Relaxed structures: Sc3Bi2Se

One point defect at a time was put into Sc3Bi2Se: Se vacancy; Bi vacancy (site 2 of 3); Bi vacancy (site 3 of 3). The perfect cell has 36 atoms. Its lattice was held, and the atoms relaxed.

A neutral Se vacancy in Sc3Bi2Se (C2/m), 36-atom cell, relaxed in r2SCAN:
35
Lattice="1.1903 -6.1705 6.7539 1.1903 6.1705 6.7539 -9.5207 0 6.7642" pbc="T T T"
Sc -2.291 0.003 1.829
Se -1.187 2.065 3.385
Sc -0.027 -4.016 5.013
Sc -0.087 0.009 4.954
Sc 0.04 4.016 5.004
Bi -5.966 1.98 6.738
Bi -5.97 -2.011 6.78
Bi -2.38 -0.001 6.757
Sc -4.733 -4.016 8.502
Sc -1.222 -2.119 8.525
Sc -1.235 2.13 8.505
Sc -4.8 4.016 8.511
Sc -4.673 0.009 8.561
Se -3.56 -2.058 10.136
Bi -7.14 -0.033 10.139
Bi 0.019 0.005 10.134
Se -3.573 2.065 10.129
Se -7.14 4.083 10.139
Se -0.01 4.112 10.132
Sc -2.469 0.003 11.686
Sc -5.917 2.116 11.749
Sc -2.348 4.051 11.743
Sc -2.335 -4.04 11.763
Sc -5.834 -2.063 11.799
Bi -8.311 -2.011 13.498
Bi -1.19 -1.985 13.511
Bi -4.743 0.026 13.546
Bi 2.363 0.026 13.477
Bi -8.315 1.98 13.541
Bi -1.19 2.003 13.511
Sc -7.257 4.107 15.234
Sc -7.173 -4.055 15.283
Sc -7.064 -0.072 15.311
Bi -2.398 0.005 16.888
Sc -4.836 -0.072 18.476

A neutral Se vacancy in Sc3Bi2Se (C2/m), 36-atom cell, relaxed in PBEsol:
35
Lattice="1.1791 -6.086 6.6822 1.1791 6.086 6.6822 -9.3945 0 6.686" pbc="T T T"
Sc -2.239 0.009 1.844
Sc -0.11 0.004 4.861
Sc 0.057 3.943 4.932
Sc -0.003 -3.941 4.951
Bi -5.891 -1.951 6.694
Bi -2.345 0.001 6.683
Bi -5.881 1.922 6.669
Sc -4.688 -3.941 8.416
Sc -1.211 -2.107 8.449
Sc -1.228 2.124 8.428
Sc -4.748 3.943 8.435
Sc -4.581 0.004 8.506
Se 0.009 -4.04 10.031
Se -3.507 -2.04 10.026
Bi -7.043 -0.04 10.026
Bi 0.027 0.01 10.025
Se -3.521 2.046 10.018
Se -7.043 4.014 10.026
Se -0.005 4.046 10.023
Sc -2.452 0.009 11.523
Sc -2.284 -3.962 11.621
Sc -5.82 2.098 11.606
Sc -2.3 3.979 11.6
Sc -5.744 -2.064 11.66
Bi 2.338 0.021 13.339
Bi -8.194 -1.951 13.359
Bi -1.166 -1.926 13.366
Bi -4.671 0.021 13.392
Bi -8.205 1.922 13.384
Bi -1.166 1.953 13.366
Sc -7.087 -3.988 15.129
Sc -7.162 4.022 15.075
Sc -6.931 -0.058 15.181
Bi -2.36 0.01 16.706
Sc -4.796 -0.058 18.236

A neutral Bi vacancy (site 2 of 3) in Sc3Bi2Se (C2/m), 36-atom cell, relaxed in r2SCAN:
{"group": "C2/m", "cell": {"a": 13.716, "b": 12.341, "c": 11.679, "beta": 115.4}, "sites": [["Bi", "2b", 0, 0.5, 0], ["Bi", "4g", 0, 0.1604, 0], ["Bi", "4i", 0.1655, 0, 0.8336], ["Bi", "4i", 0.1714, 0, 0.3364], ["Bi", "8j", 0.168, 0.3389, 0.3365], ["Sc", "4i", 0.0118, 0.5, 0.755], ["Sc", "4i", 0.1519, 0, 0.5761], ["Sc", "4i", 0.1809, 0, 0.0923], ["Sc", "8j", 0.0007, 0.1731, 0.7439], ["Sc", "8j", 0.1612, 0.3266, 0.5899], ["Sc", "8j", 0.1699, 0.3264, 0.0785], ["Se", "4h", 0, 0.1693, 0.5], ["Se", "8j", 0.165, 0.3329, 0.832]]}

A neutral Bi vacancy (site 2 of 3) in Sc3Bi2Se (C2/m), 36-atom cell, relaxed in PBEsol:
{"group": "C2/m", "cell": {"a": 13.571, "b": 12.172, "c": 11.531, "beta": 115.43}, "sites": [["Bi", "2b", 0, 0.5, 0], ["Bi", "4g", 0, 0.1573, 0], ["Bi", "4i", 0.1658, 0, 0.8345], ["Bi", "4i", 0.1704, 0, 0.3366], ["Bi", "8j", 0.1691, 0.3402, 0.3365], ["Sc", "4i", 0.0134, 0.5, 0.7544], ["Sc", "4i", 0.1482, 0, 0.5751], ["Sc", "4i", 0.1857, 0, 0.0954], ["Sc", "8j", 0.0014, 0.175, 0.7422], ["Sc", "8j", 0.1603, 0.3269, 0.5904], ["Sc", "8j", 0.1699, 0.3246, 0.0768], ["Se", "4h", 0, 0.1701, 0.5], ["Se", "8j", 0.1646, 0.3322, 0.832]]}

A neutral Bi vacancy (site 3 of 3) in Sc3Bi2Se (C2/m), 36-atom cell, relaxed in r2SCAN:
35
Lattice="1.1903 -6.1705 6.7539 1.1903 6.1705 6.7539 -9.5207 0 6.7642" pbc="T T T"
Sc -2.289 0.003 1.788
Sc 0.045 -4.057 5.025
Sc -0.091 0.003 4.969
Sc 0.056 4.037 5.015
Bi -2.428 -0.035 6.738
Bi -9.473 -0.035 6.783
Bi -5.95 1.926 6.761
Sc -4.829 -4.006 8.528
Sc -1.246 -2.134 8.496
Sc -1.235 2.113 8.486
Sc -4.816 4.03 8.503
Sc -4.64 0.032 8.626
Se -7.136 -4.106 10.149
Se 0 -4.104 10.133
Se -3.582 -2.07 10.124
Bi 0 -0.011 10.133
Se -3.574 2.065 10.127
Se 0 4.094 10.133
Bi -7.121 0.008 10.155
Se -7.128 4.1 10.152
Sc -2.482 -0.002 11.694
Sc -5.882 2.164 11.748
Sc -2.291 4.03 11.66
Sc -2.344 -4.042 11.753
Sc -5.895 -2.14 11.772
Bi -8.325 -1.993 13.527
Bi -1.195 -1.993 13.502
Bi -4.76 0.035 13.515
Bi -8.286 2.008 13.523
Bi -1.235 2.008 13.506
Sc -7.176 -4.042 15.276
Sc -7.038 -0.002 15.336
Sc -7.229 4.03 15.369
Bi -2.399 0.008 16.874
Sc -4.881 0.032 18.404

A neutral Bi vacancy (site 3 of 3) in Sc3Bi2Se (C2/m), 36-atom cell, relaxed in PBEsol:
35
Lattice="1.1791 -6.086 6.6822 1.1791 6.086 6.6822 -9.3945 0 6.686" pbc="T T T"
Sc -2.231 0.004 1.808
Sc -0.114 0.004 4.875
Sc 0.076 3.963 4.947
Sc 0.065 -3.979 4.954
Bi -9.351 -0.03 6.707
Bi -2.389 -0.03 6.663
Bi -5.87 1.881 6.685
Sc -4.77 -3.938 8.44
Sc -1.242 -2.123 8.418
Sc -1.231 2.107 8.412
Sc -4.759 3.956 8.431
Sc -4.566 0.019 8.541
Se -7.034 -4.047 10.042
Se 0.006 -4.033 10.024
Se -3.529 -2.05 10.012
Bi -7.026 0.014 10.045
Bi 0.006 -0.01 10.024
Se -3.527 2.039 10.009
Se -7.031 4.036 10.04
Se 0.006 4.029 10.024
Sc -2.471 0.001 11.525
Sc -2.253 3.961 11.53
Sc -2.292 -3.962 11.612
Sc -5.802 -2.13 11.62
Sc -5.791 2.148 11.611
Bi -8.211 -1.933 13.377
Bi -1.171 -1.933 13.357
Bi -4.691 0.026 13.367
Bi -8.178 1.95 13.378
Bi -1.204 1.95 13.355
Sc -7.09 -3.962 15.122
Sc -6.911 0.001 15.209
Sc -7.129 3.961 15.204
Bi -2.356 0.014 16.689
Sc -4.816 0.019 18.193
